Relaxed structures: CdZnS2

In CdZnS2, every Zn atom was replaced by Mg or Sn. Each began in the structure of CdZnS2, and the atoms and the lattice relaxed within its symmetry.

CdZnS2 (P3m1), relaxed in PBEsol (Quantum ESPRESSO):
{"group": "P3m1", "cell": {"a": 3.929, "c": 6.522}, "sites": [["Cd", "1c", "2/3", "1/3", 0.008], ["S", "1a", 0, 0, 0.8539], ["S", "1c", "2/3", "1/3", 0.3925], ["Zn", "1a", 0, 0, 0.4996]]}

CdMgS2 (P3m1), relaxed in PBEsol (Quantum ESPRESSO):
{"group": "P3m1", "cell": {"a": 4.07, "c": 6.566}, "sites": [["Cd", "1c", "2/3", "1/3", 0.0027], ["Mg", "1a", 0, 0, 0.4959], ["S", "1a", 0, 0, 0.8685], ["S", "1c", "2/3", "1/3", 0.3869]]}

CdMgS2 (P3m1), relaxed in WC (GPAW):
{"group": "P3m1", "cell": {"a": 4.074, "c": 6.571}, "sites": [["Cd", "1c", "2/3", "1/3", 0.0024], ["Mg", "1a", 0, 0, 0.496], ["S", "1a", 0, 0, 0.8694], ["S", "1c", "2/3", "1/3", 0.3862]]}

CdSnS2 (P-6m2), unstable to distortion according to a learned potential, relaxed in PBEsol (Quantum ESPRESSO):
{"group": "P-6m2", "cell": {"a": 4.635, "c": 5.564}, "sites": [["Cd", "1f", "2/3", "1/3", 0.5], ["S", "1b", 0, 0, 0.5], ["S", "1e", "2/3", "1/3", 0], ["Sn", "1a", 0, 0, 0]]}

CdSnS2 (P-6m2), unstable to distortion according to a learned potential, relaxed in WC (GPAW):
{"group": "P-6m2", "cell": {"a": 4.64, "c": 5.574}, "sites": [["Cd", "1f", "2/3", "1/3", 0.5], ["S", "1b", 0, 0, 0.5], ["S", "1e", "2/3", "1/3", 0], ["Sn", "1a", 0, 0, 0]]}

CdSnS2 (P-6m2), unstable to distortion according to a learned potential, relaxed in r2SCAN (VASP):
{"group": "P-6m2", "cell": {"a": 4.684, "c": 5.637}, "sites": [["Cd", "1f", "2/3", "1/3", 0.5], ["S", "1b", 0, 0, 0.5], ["S", "1e", "2/3", "1/3", 0], ["Sn", "1a", 0, 0, 0]]}

CdSnS2 (P3m1), held on the lattice of CdZnS2, relaxed in PBEsol (Quantum ESPRESSO):
{"group": "P3m1", "cell": {"a": 3.93, "c": 6.523}, "sites": [["Cd", "1c", "2/3", "1/3", 0.9784], ["S", "1a", 0, 0, 0.9179], ["S", "1c", "2/3", "1/3", 0.343], ["Sn", "1a", 0, 0, 0.5147]]}

CdSnS2 (P3m1), held on the lattice of CdZnS2, relaxed in WC (GPAW):
{"group": "P3m1", "cell": {"a": 3.933, "c": 6.522}, "sites": [["Cd", "1c", "2/3", "1/3", 0.9778], ["S", "1a", 0, 0, 0.9186], ["S", "1c", "2/3", "1/3", 0.3427], ["Sn", "1a", 0, 0, 0.515]]}

CdSnS2 (P3m1), held on the lattice of CdZnS2, relaxed in r2SCAN (VASP):
{"group": "P3m1", "cell": {"a": 3.967, "c": 6.587}, "sites": [["Cd", "1c", "2/3", "1/3", 0.9763], ["S", "1a", 0, 0, 0.9217], ["S", "1c", "2/3", "1/3", 0.3423], ["Sn", "1a", 0, 0, 0.5136]]}
